Monoclinic Li3SbO4 from first principles

Li3SbO4 was derived from Li3TaO4 (C2/m) by replacing Ta by Nb, then replacing Nb by Sb.

We optimised the atoms and lattice with plane-wave PBEsol in VASP, keeping the symmetry. We then ran G0W0@r2SCAN (VASP) on the result. For comparison we relaxed it with the machine-learned potential MACE-MPA-0+D3(BJ).

Computing times, on virtual CPUs of a shared Intel Xeon server
Method | k-points | One run
PBEsol (VASP) | 8×8×5 | 88 s on 1 CPU
r2SCAN (VASP) | 8×8×5 | 3.9 min on 1 CPU
DD-RSH-CAM (VASP) | 5×5×3 | 5.3 min on 16 CPUs
HSE06 (VASP) | 5×5×3 | 5.5 min on 16 CPUs
G0W0@r2SCAN (VASP) | 6×6×4 | 56 min on 16 CPUs
QSGW (VASP) | 4×4×2 | 97 min on 8 CPUs
RPA@r2SCAN (VASP) | n/a | 50 min on 16 CPUs
MACE-MPA-0+D3(BJ) | n/a | under 1 s on 1 CPU
One run is the wall time to compute the 8-atom cell from scratch, at fixed geometry with those k-points, plus any analysis of its bands, orbitals and charges, which differs between methods. One run of DD-RSH-CAM (VASP) leaves out the run for its permittivity. Semilocal runs correct the energies, forces and stresses of HSE06 (VASP) for a coarse k-mesh, and a single run's time leaves them out. The RPA's time for a cell covers about twenty starts of its program, on the primitive cell and several k-meshes, which count as one run.

The G0W0@r2SCAN gap is rough, as its basis and k-mesh aren't fully converged. Spin-orbit coupling is left out of the properties listed below, though the crystal holds Sb.

data_Li3SbO4
_symmetry_space_group_name_H-M 'C2/m'
_symmetry_Int_Tables_number 12
_cell_length_a 9.901
_cell_length_b 3.049
_cell_length_c 5.14
_cell_angle_alpha 90
_cell_angle_beta 103.08
_cell_angle_gamma 90
loop_
_atom_site_label
_atom_site_fract_x
_atom_site_fract_y
_atom_site_fract_z
Li1 0 0 0
Li2 0.7521 0 0.2081
O1 0.1142 0 0.3902
O2 0.3793 0 0.1445
Sb1 0 0.5 0.5

Band gap (eV): PBEsol gives 2.59, G0W0@r2SCAN gives 5.14
Formation energy (eV/atom): PBEsol gives −1.931
Volume per atom (Å³): PBEsol gives 9.45, MACE-MPA-0+D3(BJ) gives 9.36
Mean static permittivity: PBEsol gives 13.2

In PBEsol the gap is indirect; the valence edge is mainly O p; the conduction edge is mainly O p, Sb s and O s. QSGW tends to overestimate gaps. The self-consistent QSGW in the program VASP gives a band gap of 6.19 eV.

A sample of this composition has been made, with a cell that fits P2/c (Skakle et al., 1996).

At 0 K, PBEsol finds almost no stiffness against one strain, though local-orbital PBEsol in the program SIESTA finds no imaginary vibration at the zone centre. The RPA's numerical error is about 5 meV per atom in a crystal with a clear gap and 15 in one without, or at times three times that, so it doesn't resolve smaller differences. In RPA@r2SCAN (VASP), at the PBEsol geometry and so with some strain energy, this crystal's formation energy from the elements is −2.027 eV/atom.